Relaxed structures: Nb2S5

The crystal structure of Nb2S5 was changed from I4/mmm to Pmmn or P2/m. The composition was held, and the atoms and the lattice relaxed within each structure's symmetry.

Nb2S5 (Cmmm), unstable to distortion according to a learned potential, relaxed in LDA (VASP):
{"group": "Cmmm", "cell": {"a": 4.831, "b": 14.414, "c": 4.703}, "sites": [["Nb", "4i", 0, 0.1614, 0], ["S", "2a", 0, 0, 0], ["S", "4i", 0, 0.3348, 0], ["S", "4j", 0, 0.1648, 0.5]]}
